Relaxed structures: Ti2RuRh

Films of Ti2RuRh with (110) faces were cut to different thicknesses. Each has the bulk's composition, and bare surfaces. The in-plane lattice was held at the bulk's, and all atoms relaxed.

The (110) surface of Ti2RuRh (Fm-3m), 4.3 Å film, relaxed in r2SCAN:
8
Lattice="4.3488 0 0 0 6.1502 0 0 0 15.1608" pbc="T T F"
Ti 0 1.538 6.504
Ti 0 4.612 6.504
Rh 2.174 0 6.619
Ru 2.174 3.075 6.685
Ru 0 0 8.476
Rh 0 3.075 8.542
Ti 2.174 1.537 8.656
Ti 2.174 4.613 8.656

The (110) surface of Ti2RuRh (Fm-3m), 4.3 Å film, relaxed in PBEsol:
8
Lattice="4.3215 0 0 0 6.1115 0 0 0 15.1608" pbc="T T F"
Ti 0 1.529 6.507
Ti 0 4.582 6.507
Rh 2.161 0 6.625
Ru 2.161 3.056 6.693
Ru 0 0 8.468
Rh 0 3.056 8.536
Ti 2.161 1.527 8.654
Ti 2.161 4.585 8.654

The (110) surface of Ti2RuRh (Fm-3m), 6.5 Å film, relaxed in r2SCAN:
12
Lattice="4.3488 0 0 0 6.1502 0 0 0 17.3215" pbc="T T F"
Ti 0 1.554 6.445
Ti 0 4.596 6.445
Rh 2.174 0 6.628
Ru 2.174 3.075 6.643
Ru 0 0 8.661
Ti 2.174 1.554 8.661
Rh 0 3.075 8.661
Ti 2.174 4.596 8.661
Rh 2.174 0 10.694
Ru 2.174 3.075 10.678
Ti 0 1.554 10.877
Ti 0 4.596 10.877

The (110) surface of Ti2RuRh (Fm-3m), 6.5 Å film, relaxed in PBEsol:
12
Lattice="4.3215 0 0 0 6.1115 0 0 0 17.3215" pbc="T T F"
Ti 0 1.544 6.461
Ti 0 4.568 6.461
Rh 2.161 0 6.636
Ru 2.161 3.056 6.65
Ru 0 0 8.661
Ti 2.161 1.543 8.661
Rh 0 3.056 8.661
Ti 2.161 4.568 8.661
Rh 2.161 0 10.686
Ru 2.161 3.056 10.671
Ti 0 1.544 10.86
Ti 0 4.568 10.86

The (110) surface of Ti2RuRh (Fm-3m), 8.6 Å film, relaxed in r2SCAN:
16
Lattice="4.3488 0 0 0 6.1502 0 0 0 19.4823" pbc="T T F"
Ti 0 1.552 6.401
Ti 0 4.598 6.401
Rh 2.174 0 6.634
Ru 2.174 3.075 6.668
Ru 0 0 8.637
Ti 2.174 1.545 8.616
Ti 2.174 4.605 8.616
Rh 0 3.075 8.658
Rh 2.174 0 10.825
Ru 2.174 3.075 10.845
Ti 0 1.53 10.866
Ti 0 4.62 10.866
Ru 0 0 12.815
Rh 0 3.075 12.849
Ti 2.174 1.523 13.081
Ti 2.174 4.627 13.081

The (110) surface of Ti2RuRh (Fm-3m), 8.6 Å film, relaxed in PBEsol:
16
Lattice="4.3215 0 0 0 6.1115 0 0 0 19.4823" pbc="T T F"
Ti 0 1.542 6.428
Ti 0 4.57 6.428
Rh 2.161 0 6.645
Ru 2.161 3.056 6.679
Ru 0 0 8.641
Ti 2.161 1.535 8.627
Ti 2.161 4.577 8.627
Rh 0 3.056 8.665
Rh 2.161 0 10.817
Ru 2.161 3.056 10.842
Ti 0 1.521 10.856
Ti 0 4.59 10.856
Ru 0 0 12.803
Rh 0 3.056 12.837
Ti 2.161 1.514 13.054
Ti 2.161 4.598 13.054

The (110) surface of Ti2RuRh (Fm-3m), 10.8 Å film, relaxed in r2SCAN:
20
Lattice="4.3488 0 0 0 6.1502 0 0 0 21.643" pbc="T T F"
Ti 0 1.556 6.383
Ti 0 4.594 6.383
Rh 2.174 0 6.625
Ru 2.174 3.075 6.655
Ti 2.174 1.544 8.593
Ti 2.174 4.607 8.593
Ru 0 0 8.656
Rh 0 3.075 8.671
Rh 2.174 0 10.822
Ti 0 1.538 10.822
Ru 2.174 3.075 10.822
Ti 0 4.612 10.822
Ru 0 0 12.987
Rh 0 3.075 12.972
Ti 2.174 1.544 13.05
Ti 2.174 4.607 13.05
Rh 2.174 0 15.018
Ru 2.174 3.075 14.988
Ti 0 1.556 15.26
Ti 0 4.594 15.26

The (110) surface of Ti2RuRh (Fm-3m), 10.8 Å film, relaxed in PBEsol:
20
Lattice="4.3215 0 0 0 6.1115 0 0 0 21.643" pbc="T T F"
Ti 0 1.545 6.421
Ti 0 4.566 6.421
Rh 2.161 0 6.643
Ru 2.161 3.056 6.674
Ti 2.161 1.533 8.615
Ti 2.161 4.579 8.615
Ru 0 0 8.66
Rh 0 3.056 8.679
Rh 2.161 0 10.822
Ti 0 1.53 10.822
Ru 2.161 3.056 10.822
Ti 0 4.582 10.822
Ru 0 0 12.983
Ti 2.161 1.533 13.028
Rh 0 3.056 12.964
Ti 2.161 4.579 13.028
Rh 2.161 0 15
Ru 2.161 3.056 14.969
Ti 0 1.545 15.222
Ti 0 4.566 15.222
